Relaxed structures: Bi2Sb4Te9

The amount of As in Bi2Sb4Te9 was varied, by putting it in place of one Te atom (site 5 of 5) in cells of 45 and 15 atoms. In each cell the atoms and the lattice relaxed.

Bi2Sb4Te9 (P-3m1), relaxed in PBE+D3(BJ) (VASP):
{"group": "P-3m1", "cell": {"a": 4.31, "c": 29.993}, "sites": [["Bi", "2d", "1/3", "2/3", 0.0687], ["Sb", "2c", 0, 0, 0.4004], ["Sb", "2d", "1/3", "2/3", 0.2711], ["Te", "1a", 0, 0, 0], ["Te", "2c", 0, 0, 0.2144], ["Te", "2d", "1/3", "2/3", 0.4571], ["Te", "2d", "1/3", "2/3", 0.6642], ["Te", "2d", "1/3", "2/3", 0.872]]}

As substituting for Te (site 5 of 5) in Bi2Sb4Te9 (P-3m1), 3.7% As, relaxed in r2SCAN+D3(BJ) (VASP):
{"group": "P31m", "cell": {"a": 7.444, "c": 30.97}, "sites": [["As", "1a", 0, 0, 0.3364], ["Bi", "1a", 0, 0, 0.9346], ["Bi", "2b", "1/3", "2/3", 0.9345], ["Bi", "3c", 0, 0.6671, 0.0692], ["Sb", "1a", 0, 0, 0.7255], ["Sb", "2b", "1/3", "2/3", 0.7257], ["Sb", "3c", 0, 0.3154, 0.3949], ["Sb", "3c", 0, 0.3326, 0.5986], ["Sb", "3c", 0, 0.6825, 0.2769], ["Te", "1a", 0, 0, 0.1261], ["Te", "1a", 0, 0, 0.5438], ["Te", "2b", "1/3", "2/3", 0.126], ["Te", "2b", "1/3", "2/3", 0.3359], ["Te", "2b", "1/3", "2/3", 0.544], ["Te", "3c", 0, 0.3333, 0.0016], ["Te", "3c", 0, 0.3333, 0.7803], ["Te", "3c", 0, 0.3375, 0.2218], ["Te", "3c", 0, 0.6635, 0.4503], ["Te", "3c", 0, 0.6666, 0.6624], ["Te", "3c", 0, 0.6667, 0.8777]]}

As substituting for Te (site 5 of 5) in Bi2Sb4Te9 (P-3m1), 3.7% As, relaxed in PBE+D3(BJ) (VASP):
{"group": "P31m", "cell": {"a": 7.432, "c": 29.956}, "sites": [["As", "1a", 0, 0, 0.3362], ["Bi", "1a", 0, 0, 0.9326], ["Bi", "2b", "1/3", "2/3", 0.9324], ["Bi", "3c", 0, 0.6676, 0.071], ["Sb", "1a", 0, 0, 0.7273], ["Sb", "2b", "1/3", "2/3", 0.7275], ["Sb", "3c", 0, 0.3161, 0.3965], ["Sb", "3c", 0, 0.3322, 0.597], ["Sb", "3c", 0, 0.6831, 0.2755], ["Te", "1a", 0, 0, 0.1307], ["Te", "1a", 0, 0, 0.5398], ["Te", "2b", "1/3", "2/3", 0.1303], ["Te", "2b", "1/3", "2/3", 0.3361], ["Te", "2b", "1/3", "2/3", 0.5402], ["Te", "3c", 0, 0.3333, 0.7845], ["Te", "3c", 0, 0.3336, 0.0013], ["Te", "3c", 0, 0.3384, 0.2179], ["Te", "3c", 0, 0.6619, 0.4543], ["Te", "3c", 0, 0.6665, 0.6626], ["Te", "3c", 0, 0.6667, 0.8728]]}

As substituting for Te (site 5 of 5) in Bi2Sb4Te9 (P-3m1), 11.1% As, relaxed in r2SCAN+D3(BJ) (VASP):
15
Lattice="4.2529 0 0 -2.1264 3.6831 0 0 0 30.548" pbc="T T T"
Te 0 0 0.147
Bi 0 2.455 2.262
Te 2.126 1.228 4.047
Te 0 0 6.904
Sb 0 2.455 8.677
As 2.126 1.228 10.277
Sb 0 0 11.873
Te 0 2.455 13.651
Te 2.126 1.228 16.408
Sb 0 0 18.123
Te 0 2.455 20.128
Sb 2.126 1.228 22.097
Te 0 0 23.815
Te 0 2.455 26.821
Bi 2.126 1.228 28.608

As substituting for Te (site 5 of 5) in Bi2Sb4Te9 (P-3m1), 11.1% As, relaxed in PBE+D3(BJ) (VASP):
15
Lattice="4.2372 0 0 -2.1186 3.6696 0 0 0 29.6" pbc="T T T"
Te 0 0 0.118
Bi 0 2.446 2.246
Te 2.119 1.223 4.069
Te 0 0 6.543
Sb 0 2.446 8.343
As 2.119 1.223 9.946
Sb 0 0 11.54
Te 0 2.446 13.355
Te 2.119 1.223 15.782
Sb 0 0 17.521
Te 0 2.446 19.54
Sb 2.119 1.223 21.491
Te 0 0 23.241
Te 0 2.446 25.816
Bi 2.119 1.223 27.648
